Relaxed structures from a DFT study of interstitial F in MgO (Fm-3m)

They can include metastable forms, forms that only their symmetry keeps from distorting, and reference structures, such as a clean host or a free molecule. Many lattices were held, and may come from another functional.

A supercell with the defect (1 F, 32 Mg and 32 O atoms, charge -1), relaxed in r2SCAN:
65
Lattice="0 8.3859 0 -8.3859 0 0 0 0 8.3859" pbc="T T T"
Mg -6.26 2.126 0.032
O -4.19 2.101 0.006
Mg -2.123 2.121 0.027
O -6.285 4.196 0.006
O -2.133 4.228 0.005
Mg -0.026 4.218 0.027
Mg -6.265 6.263 0.027
O -4.158 6.253 0.005
O -0.006 6.284 0.006
Mg -4.168 8.359 0.027
O -2.101 8.38 0.006
Mg -0.03 8.354 0.032
O -0.2 2.295 0.2
O -6.092 8.185 0.2
Mg -2.106 0.003 2.106
O -6.285 2.101 2.102
Mg -4.185 2.092 2.106
O -2.133 2.1 2.133
Mg -0.026 2.121 2.123
Mg -6.294 4.201 2.107
O -4.193 4.193 2.098
Mg -2.098 4.193 2.098
O -0.005 4.228 2.133
Mg -8.383 6.28 2.106
O -6.286 6.253 2.133
Mg -4.193 6.288 2.098
O -2.098 6.288 2.098
Mg -6.264 8.359 2.123
O -4.158 8.381 2.133
O -0.006 8.38 2.102
Mg -4.185 0.003 4.185
Mg -6.264 2.121 4.168
O -4.158 2.1 4.158
Mg -2.106 2.092 4.185
O -0.006 2.101 4.189
Mg -8.383 4.201 4.185
O -6.286 4.228 4.158
Mg -4.193 4.193 4.193
O -2.098 4.193 4.193
Mg -6.294 6.279 4.185
O -4.193 6.288 4.193
Mg -2.098 6.288 4.193
O -0.005 6.253 4.158
O -6.285 8.38 4.189
O -2.132 8.381 4.158
Mg -0.026 8.359 4.168
O -6.092 2.294 6.091
O -0.199 8.187 6.091
Mg -4.168 2.121 6.264
O -2.101 2.101 6.285
Mg -0.03 2.126 6.26
Mg -6.264 4.218 6.264
O -4.158 4.228 6.286
Mg -2.106 4.201 6.294
O -0.006 4.196 6.285
O -6.285 6.284 6.285
Mg -4.185 6.28 6.294
O -2.133 6.253 6.286
Mg -0.026 6.263 6.264
Mg -6.26 8.355 6.26
O -4.19 8.38 6.285
Mg -2.122 8.36 6.265
F -7.338 1.048 7.339
Mg -4.185 4.201 8.383
Mg -2.106 6.28 8.383

A supercell with the defect (1 F, 108 Mg and 108 O atoms, charge -1), relaxed in r2SCAN:
217
Lattice="0 12.5789 0 -12.5789 0 0 0 0 12.5789" pbc="T T T"
Mg -10.451 2.128 0.033
O -8.371 2.104 0.008
Mg -6.289 2.099 0.003
O -4.203 2.1 0.004
Mg -2.129 2.123 0.027
O -10.475 4.208 0.008
O -6.283 4.199 0.005
Mg -4.202 4.206 0.005
O -2.152 4.248 0.004
Mg -0.026 4.225 0.027
Mg -10.48 6.29 0.003
O -8.38 6.295 0.005
Mg -6.286 6.292 0.001
O -4.205 6.301 0.003
Mg -2.11 6.298 0.005
O -0.004 6.299 0.004
O -10.479 8.375 0.004
Mg -8.372 8.376 0.005
O -6.278 8.374 0.003
Mg -4.196 8.383 0.001
O -2.103 8.38 0.005
Mg -0.003 8.385 0.003
Mg -10.456 10.449 0.027
O -8.331 10.426 0.004
Mg -6.28 10.469 0.005
O -4.199 10.476 0.005
O -0.007 10.466 0.008
Mg -0.031 12.546 0.033
Mg -8.354 12.552 0.027
O -6.28 12.575 0.004
Mg -4.194 12.576 0.003
O -2.112 12.571 0.008
O -0.207 2.303 0.208
O -10.276 12.371 0.208
Mg -2.104 0.007 2.104
O -10.475 2.104 2.113
Mg -8.379 2.089 2.104
O -6.284 2.101 2.103
Mg -4.202 2.101 2.111
Mg -0.026 2.123 2.13
Mg -10.49 4.201 2.105
O -8.382 4.197 2.101
Mg -6.29 4.196 2.1
O -4.204 4.202 2.106
Mg -2.101 4.198 2.102
O -10.478 6.295 2.103
Mg -8.383 6.289 2.1
O -6.289 6.29 2.101
Mg -4.195 6.292 2.1
O -2.106 6.3 2.106
Mg -0.005 6.299 2.111
Mg -10.478 8.376 2.111
O -8.377 8.375 2.106
Mg -6.288 8.384 2.1
O -4.194 8.385 2.101
Mg -2.1 8.387 2.1
O -0.005 8.38 2.103
Mg -12.572 10.475 2.104
Mg -8.381 10.477 2.101
O -6.279 10.473 2.106
Mg -4.192 10.479 2.099
O -2.101 10.478 2.1
Mg -10.456 12.552 2.13
Mg -6.28 12.574 2.11
O -4.199 12.574 2.103
O -0.008 12.571 2.113
O -2.152 2.1 2.153
O -0.004 4.248 2.153
O -10.479 10.426 2.153
O -8.331 12.575 2.152
Mg -10.48 2.099 4.194
O -8.38 2.101 4.199
Mg -6.287 2.098 4.196
O -4.205 2.099 4.205
Mg -2.11 2.101 4.203
O -0.004 2.1 4.204
O -10.478 4.199 4.2
Mg -8.383 4.196 4.193
O -6.289 4.197 4.194
Mg -4.195 4.196 4.196
O -2.106 4.202 4.204
Mg -0.005 4.207 4.203
Mg -10.481 6.292 4.196
O -8.382 6.29 4.194
Mg -6.289 6.29 4.194
O -4.196 6.292 4.196
Mg -2.1 6.291 4.195
O -0.003 6.301 4.205
O -10.48 8.374 4.205
Mg -8.383 8.384 4.195
O -6.287 8.383 4.196
Mg -4.194 8.385 4.194
O -2.102 8.385 4.194
Mg -0.002 8.383 4.196
Mg -10.478 10.468 4.202
O -8.377 10.473 4.204
Mg -6.288 10.479 4.195
O -4.194 10.478 4.194
Mg -2.1 10.479 4.192
O -0.005 10.476 4.199
O -10.479 12.575 4.203
Mg -8.372 12.574 4.202
O -6.278 12.576 4.204
Mg -4.196 12.578 4.196
O -2.103 12.574 4.199
Mg -0.003 12.576 4.194
O -10.479 2.1 6.28
Mg -8.372 2.101 6.281
O -6.278 2.099 6.278
Mg -4.196 2.097 6.287
O -2.103 2.101 6.284
Mg -0.003 2.099 6.289
Mg -10.478 4.207 6.281
O -8.377 4.202 6.279
Mg -6.287 4.196 6.288
O -4.194 4.197 6.289
Mg -2.1 4.196 6.291
O -0.005 4.199 6.284
O -10.48 6.301 6.278
Mg -8.383 6.291 6.288
O -6.287 6.292 6.287
Mg -4.194 6.29 6.289
O -2.101 6.29 6.289
Mg -0.001 6.292 6.287
Mg -10.481 8.383 6.286
O -8.382 8.385 6.289
Mg -6.289 8.385 6.289
O -4.196 8.383 6.286
Mg -2.1 8.383 6.287
O -0.003 8.374 6.278
O -10.478 10.476 6.283
Mg -8.383 10.479 6.29
O -6.289 10.478 6.288
Mg -4.196 10.479 6.287
O -2.106 10.473 6.279
Mg -0.005 10.468 6.28
Mg -10.48 12.576 6.289
O -8.38 12.574 6.284
Mg -6.287 12.577 6.287
O -4.205 12.576 6.278
Mg -2.111 12.574 6.28
O -0.004 12.575 6.279
O -8.331 2.1 8.331
O -10.479 4.248 8.33
O -0.004 10.426 8.33
O -2.152 12.575 8.33
Mg -8.378 0.007 8.378
Mg -10.456 2.123 8.354
Mg -6.28 2.101 8.373
O -4.199 2.101 8.38
Mg -2.104 2.088 8.378
O -0.007 2.103 8.37
Mg -12.572 4.2 8.379
Mg -8.381 4.198 8.382
O -6.279 4.202 8.377
Mg -4.192 4.196 8.383
O -2.101 4.196 8.382
Mg -10.478 6.298 8.372
O -8.377 6.3 8.377
Mg -6.287 6.291 8.383
O -4.194 6.29 8.382
Mg -2.1 6.288 8.383
O -0.005 6.295 8.38
O -10.478 8.379 8.38
Mg -8.383 8.386 8.383
O -6.289 8.385 8.382
Mg -4.195 8.383 8.383
O -2.106 8.375 8.377
Mg -0.005 8.376 8.372
Mg -10.49 10.474 8.378
O -8.382 10.478 8.382
Mg -6.291 10.479 8.383
O -4.204 10.473 8.377
Mg -2.101 10.477 8.381
O -10.475 12.571 8.37
O -6.284 12.574 8.38
Mg -4.202 12.574 8.372
Mg -0.026 12.552 8.354
O -10.276 2.303 10.275
O -0.207 12.371 10.275
Mg -8.354 2.123 10.456
O -6.28 2.1 10.479
Mg -4.193 2.099 10.48
O -2.112 2.103 10.475
Mg -0.032 2.128 10.45
Mg -10.456 4.225 10.456
O -8.331 4.248 10.479
Mg -6.28 4.206 10.478
O -4.199 4.199 10.478
Mg -2.104 4.2 10.49
O -0.007 4.208 10.475
O -10.479 6.299 10.479
Mg -8.372 6.299 10.478
O -6.278 6.301 10.48
Mg -4.196 6.292 10.482
O -2.103 6.295 10.478
Mg -0.003 6.29 10.48
Mg -10.48 8.385 10.48
O -8.38 8.38 10.478
Mg -6.287 8.383 10.481
O -4.205 8.374 10.479
Mg -2.11 8.376 10.478
O -0.004 8.375 10.479
O -2.152 10.426 10.479
Mg -0.026 10.45 10.456
O -10.475 10.466 10.475
Mg -8.379 10.475 10.49
O -6.284 10.476 10.478
Mg -4.202 10.468 10.477
Mg -10.451 12.546 10.45
O -8.371 12.571 10.475
Mg -6.289 12.576 10.48
O -4.203 12.575 10.479
Mg -2.128 12.552 10.456
F -11.531 1.048 11.531
Mg -8.378 4.2 12.572
Mg -2.104 10.475 12.571

A supercell with the defect (1 F, 32 Mg and 32 O atoms, charge -1), relaxed in HSE06 with r2SCAN's correction to the forces for the k-mesh:
65
Lattice="0 8.3936 0 -8.3936 0 0 0 0 8.3936" pbc="T T T"
Mg -6.264 2.13 0.033
O -4.194 2.103 0.006
Mg -2.125 2.124 0.028
O -6.291 4.2 0.006
O -2.136 4.232 0.005
Mg -0.028 4.221 0.028
Mg -6.27 6.269 0.027
O -4.162 6.258 0.005
O -0.006 6.29 0.006
Mg -4.173 8.366 0.027
O -2.103 8.387 0.006
Mg -0.03 8.363 0.031
O -0.2 2.296 0.201
O -6.098 8.193 0.2
Mg -2.108 0.003 2.108
O -6.291 2.103 2.103
Mg -4.188 2.094 2.108
O -2.136 2.102 2.136
Mg -0.028 2.124 2.125
Mg -6.3 4.205 2.108
O -4.197 4.196 2.1
Mg -2.101 4.197 2.101
O -0.005 4.232 2.136
Mg -8.391 6.286 2.108
O -6.292 6.258 2.136
Mg -4.196 6.293 2.101
O -2.1 6.294 2.1
Mg -6.27 8.366 2.125
O -4.162 8.388 2.136
O -0.006 8.387 2.103
Mg -4.188 0.003 4.189
Mg -6.269 2.124 4.172
O -4.161 2.102 4.161
Mg -2.108 2.094 4.189
O -0.006 2.103 4.194
Mg -8.391 4.205 4.189
O -6.291 4.233 4.161
Mg -4.196 4.197 4.196
O -2.1 4.196 4.197
Mg -6.3 6.285 4.189
O -4.197 6.294 4.197
Mg -2.101 6.293 4.196
O -0.005 6.258 4.162
O -6.291 8.387 4.194
O -2.135 8.388 4.162
Mg -0.027 8.366 4.173
O -6.095 2.299 6.094
O -0.199 8.194 6.098
Mg -4.172 2.124 6.269
O -2.103 2.103 6.291
Mg -0.033 2.13 6.264
Mg -6.269 4.222 6.269
O -4.161 4.233 6.291
Mg -2.108 4.205 6.3
O -0.006 4.2 6.291
O -6.291 6.291 6.291
Mg -4.189 6.285 6.3
O -2.135 6.258 6.292
Mg -0.027 6.269 6.27
Mg -6.264 8.361 6.264
O -4.194 8.387 6.291
Mg -2.124 8.366 6.27
F -7.342 1.052 7.343
Mg -4.188 4.205 8.391
Mg -2.108 6.286 8.391

A supercell with the defect (1 F, 32 Mg and 32 O atoms, charge -1), relaxed in PBEsol with r2SCAN's correction to the forces for the k-mesh:
65
Lattice="0 8.4158 0 -8.4158 0 0 0 0 8.4158" pbc="T T T"
Mg -6.281 2.135 0.033
O -4.204 2.108 0.006
Mg -2.13 2.129 0.027
O -6.307 4.211 0.006
O -2.14 4.243 0.005
Mg -0.027 4.233 0.027
Mg -6.287 6.285 0.026
O -4.173 6.275 0.005
O -0.006 6.307 0.006
Mg -4.183 8.389 0.026
O -2.109 8.41 0.006
Mg -0.032 8.383 0.033
O -0.2 2.302 0.2
O -6.114 8.216 0.2
Mg -2.114 0.003 2.114
O -6.307 2.108 2.109
Mg -4.2 2.099 2.114
O -2.141 2.107 2.14
Mg -0.027 2.129 2.13
Mg -6.316 4.216 2.114
O -4.208 4.207 2.105
Mg -2.105 4.208 2.106
O -0.005 4.243 2.14
Mg -8.413 6.302 2.114
O -6.309 6.275 2.141
Mg -4.208 6.31 2.106
O -2.105 6.311 2.105
Mg -6.287 8.389 2.13
O -4.173 8.411 2.14
O -0.006 8.41 2.109
Mg -4.2 0.003 4.2
Mg -6.287 2.129 4.183
O -4.173 2.107 4.173
Mg -2.114 2.099 4.2
O -0.006 2.108 4.204
Mg -8.413 4.216 4.2
O -6.309 4.243 4.173
Mg -4.208 4.208 4.208
O -2.105 4.207 4.208
Mg -6.316 6.302 4.2
O -4.208 6.311 4.208
Mg -2.105 6.31 4.208
O -0.005 6.275 4.173
O -6.307 8.41 4.204
O -2.14 8.411 4.173
Mg -0.026 8.389 4.183
O -6.114 2.302 6.113
O -0.199 8.217 6.114
Mg -4.183 2.129 6.287
O -2.109 2.108 6.307
Mg -0.032 2.135 6.281
Mg -6.287 4.232 6.287
O -4.173 4.243 6.309
Mg -2.114 4.216 6.316
O -0.006 4.211 6.307
O -6.307 6.307 6.307
Mg -4.2 6.302 6.316
O -2.14 6.275 6.309
Mg -0.026 6.285 6.287
Mg -6.281 8.383 6.281
O -4.204 8.41 6.307
Mg -2.13 8.389 6.287
F -7.365 1.051 7.366
Mg -4.2 4.216 8.413
Mg -2.114 6.302 8.413
